Relaxed structures: AlB5N6

Biaxial strain was applied to AlB5N6 in the (0001) plane. Positive strain is tensile. The atoms and the rest of the lattice relaxed, so that the only stress is the imposed one.

AlB5N6 (P-62m), unstable to distortion according to a learned potential, relaxed in PBE+D3(BJ) (GPAW):
{"group": "P-62m", "cell": {"a": 4.528, "c": 6.364}, "sites": [["Al", "1b", 0, 0, 0.5], ["B", "2d", "1/3", "2/3", 0.5], ["B", "3f", 0, 0.3354, 0], ["N", "1a", 0, 0, 0], ["N", "2c", "1/3", "2/3", 0], ["N", "3g", 0, 0.6171, 0.5]]}

AlB5N6 (P-62m), +1.5% biaxial strain in the (0001) plane, relaxed in PBE+D3(BJ) (GPAW):
{"group": "P-62m", "cell": {"a": 4.596, "c": 6.365}, "sites": [["Al", "1b", 0, 0, 0.5], ["B", "2d", "1/3", "2/3", 0.5], ["B", "3f", 0, 0.3357, 0], ["N", "1a", 0, 0, 0], ["N", "2c", "1/3", "2/3", 0], ["N", "3g", 0, 0.6172, 0.5]]}

AlB5N6 (P-62m), +3% biaxial strain in the (0001) plane, relaxed in PBE+D3(BJ) (GPAW):
{"group": "P-62m", "cell": {"a": 4.664, "c": 6.36}, "sites": [["Al", "1b", 0, 0, 0.5], ["B", "2d", "1/3", "2/3", 0.5], ["B", "3f", 0, 0.3361, 0], ["N", "1a", 0, 0, 0], ["N", "2c", "1/3", "2/3", 0], ["N", "3g", 0, 0.6173, 0.5]]}

AlB5N6 (P-62m), +4.5% biaxial strain in the (0001) plane, relaxed in PBE+D3(BJ) (GPAW):
{"group": "P-62m", "cell": {"a": 4.732, "c": 6.351}, "sites": [["Al", "1b", 0, 0, 0.5], ["B", "2d", "1/3", "2/3", 0.5], ["B", "3f", 0, 0.3365, 0], ["N", "1a", 0, 0, 0], ["N", "2c", "1/3", "2/3", 0], ["N", "3g", 0, 0.6173, 0.5]]}

AlB5N6 (P-62m), +4.5% biaxial strain in the (0001) plane, other dimensions held, relaxed in PBE+D3(BJ) (GPAW):
{"group": "P-62m", "cell": {"a": 4.732, "c": 6.364}, "sites": [["Al", "1b", 0, 0, 0.5], ["B", "2d", "1/3", "2/3", 0.5], ["B", "3f", 0, 0.3364, 0], ["N", "1a", 0, 0, 0], ["N", "2c", "1/3", "2/3", 0], ["N", "3g", 0, 0.6173, 0.5]]}
